Pd2Pt2Ni3 (Cmmm)

Pd2Pt2Ni3 was modelled from Co2Pt2Ni3 (Cmmm) by replacing Co by Pd.

Method
r2SCAN: meta-GGA DFT (VASP), gave the structure
PBEsol: plane-wave DFT (VASP), relaxed for itself
MACE-MPA-0: machine-learned potential, relaxed for itself

Computing times, on virtual CPUs of a shared Intel Xeon server
Method | k-points | One run
r2SCAN (VASP) | 16×11×11 | not given
r2SCAN (GPAW) | 16×11×11 | 2.5 h on 8 CPUs
PBEsol (VASP) | 16×11×11 | not given
r2SCAN-L (VASP) | 16×11×11 | not given
MACE-MPA-0 | n/a | under 1 s on 1 CPU
PBEsol+DMFT (w2dynamics) | 14×10×10 | not given
One run is the wall time to compute the 7-atom cell from scratch, at fixed geometry with those k-points, plus any analysis of its bands, orbitals and charges, which differs between methods. DMFT's k-points and times are for primitive cells, which can have fewer atoms, and one run covers its bands and all the iterations of its loop.

A machine-learned potential finds that this structure, once disturbed, distorts and gains at least 67 meV per atom. r2SCAN tends to overstate a metal's moments. The density of states is a broadened average over interpolated bands, and can be 20% or more from the value at the Fermi level itself. Bulk Pd2Pt2Ni3 was computed with parallel spins. At its relaxed geometry under PBEsol, one antiparallel start ends about 45 meV per magnetic atom higher, and no other order was tried. That test may not hold for r2SCAN, which finds much larger moments.

Properties
Method | Formation energy (eV/atom) | Spin moment per atom (μB) | Volume per atom (Å³) | Density of states at E_F (states/eV per atom)
r2SCAN | 0.024 | 0.50 | 13.75 | 1.00
PBEsol | 0.071 | 0.42 | 13.38 | 1.58
MACE-MPA-0 | 0.049 | n/a | 14.04 | n/a

It has no band gap in r2SCAN, and the states at the Fermi level are mainly Ni d, Pd d and Pt d. The force field EAM has no result, as it relaxes the crystal to another structure. Dynamical mean-field theory (PBEsol+DMFT in w2dynamics; U = 8.5 eV and J = 0.93 eV on Ni d; U = 5.1 eV and J = 0.7 eV on Pd d) describes the paramagnet at 600 K. Such results depend on U and J. The paramagnet is a Fermi liquid. It has a mass enhancement of 1.8 and no large unscreened d moment.

Stability
At 0 K, MACE-MPA-0 finds it unstable, with imaginary vibration at the zone centre (down to 35i cm⁻¹). In r2SCAN it is unstable against its elements.

Structure
The crystal is orthorhombic (Cmmm). Its primitive cell in extended XYZ format, in Å:
7
Lattice="0 0 -2.655 -3.6642 0 0 -1.8321 9.8957 0" pbc="T T T"
Pd -3.664 4.021 0
Pd -1.832 5.874 0
Ni -1.832 0 -1.328
Ni -3.664 1.207 0
Ni -1.832 8.688 0
Pt -3.664 7.397 -1.328
Pt -1.832 2.499 -1.328